Relaxed structures: Pb3Ti2SnO9

In Pb3Ti2SnO9, every Pb atom was replaced by Ca or Ba. Each began in the structure of Pb3Ti2SnO9, and the atoms and the lattice relaxed within its symmetry.

Ca3Ti2SnO9 (Pm), held on the lattice of Pb3Ti2SnO9, relaxed in PBE (VASP):
{"group": "Pm", "cell": {"a": 6.247, "b": 3.863, "c": 9.144, "beta": 96.22}, "sites": [["Ca", "1a", 0.2191, 0, 0.5899], ["Ca", "1a", 0.5215, 0, 0.2692], ["Ca", "1a", 0.8739, 0, 0.9537], ["O", "1a", 0.1711, 0, 0.3311], ["O", "1a", 0.5162, 0, 0.0135], ["O", "1a", 0.8774, 0, 0.6888], ["O", "1b", 0.0165, 0.5, 0.4998], ["O", "1b", 0.2052, 0.5, 0.8512], ["O", "1b", 0.3481, 0.5, 0.1753], ["O", "1b", 0.4958, 0.5, 0.5089], ["O", "1b", 0.6896, 0.5, 0.853], ["O", "1b", 0.8702, 0.5, 0.1691], ["Sn", "1b", 0.7721, 0.5, 0.6383], ["Ti", "1b", 0.1026, 0.5, 0.2957], ["Ti", "1b", 0.4403, 0.5, 0.9724]]}
